Relaxed structures: TiMoN

Films of TiMoN with (100) faces were cut to different thicknesses. Each has the bulk's composition, and bare surfaces. Indices refer to the conventional cell of the ordered crystal (Imma). On the tetragonal axes of the simpler crystal in which Ti and Mo aren't told apart, (100) is of the type {100}. The in-plane lattice was held at the bulk's, and all atoms relaxed.

The (100) surface of TiMoN (Imma), 4.1 Å film, relaxed in PBEsol:
12
Lattice="8.0358 0 0 0 4.2503 0 0 0 15.0683" pbc="T T F"
N 6.94 1.062 6.349
N 1.096 3.187 6.349
Mo 0.998 1.061 6.632
Ti 5.006 1.061 6.644
Ti 3.029 3.187 6.644
Mo 7.038 3.187 6.632
Mo 3.02 1.061 8.436
Ti 7.047 1.062 8.425
Ti 0.988 3.187 8.425
Mo 5.016 3.187 8.436
N 5.113 1.061 8.72
N 2.922 3.187 8.72

The (100) surface of TiMoN (Imma), 6.2 Å film, relaxed in PBEsol:
18
Lattice="8.0358 0 0 0 4.2503 0 0 0 17.1366" pbc="T T F"
N 6.962 1.061 6.362
N 1.074 3.186 6.362
Mo 0.975 1.061 6.573
Ti 5.047 1.061 6.609
Ti 2.989 3.186 6.609
Mo 7.061 3.186 6.573
Mo 2.824 1.061 8.568
N 4.999 1.061 8.568
Ti 7.093 1.061 8.568
Ti 0.943 3.186 8.568
N 3.037 3.186 8.568
Mo 5.212 3.186 8.568
Ti 5.047 1.061 10.528
Ti 2.989 3.187 10.528
Mo 0.975 1.061 10.563
Mo 7.061 3.187 10.563
N 6.962 1.061 10.774
N 1.074 3.186 10.774

The (100) surface of TiMoN (Imma), 8.3 Å film, relaxed in PBEsol:
24
Lattice="8.0358 0 0 0 4.2503 0 0 0 19.2049" pbc="T T F"
N 6.965 1.061 6.364
N 1.071 3.186 6.364
Mo 0.981 1.061 6.619
Ti 5.057 1.061 6.605
Ti 2.979 3.186 6.605
Mo 7.055 3.186 6.619
Mo 2.861 1.061 8.52
Mo 5.175 3.186 8.52
N 5.011 1.061 8.565
Ti 7.075 1.061 8.584
Ti 0.961 3.186 8.584
N 3.025 3.186 8.565
Ti 4.979 1.061 10.62
N 7.043 1.061 10.64
N 0.993 3.186 10.64
Ti 3.057 3.186 10.62
Mo 1.157 1.061 10.685
Mo 6.879 3.186 10.685
Mo 3.037 1.061 12.586
Ti 6.997 1.061 12.6
Ti 1.039 3.186 12.6
Mo 4.999 3.186 12.586
N 5.088 1.061 12.84
N 2.947 3.186 12.84
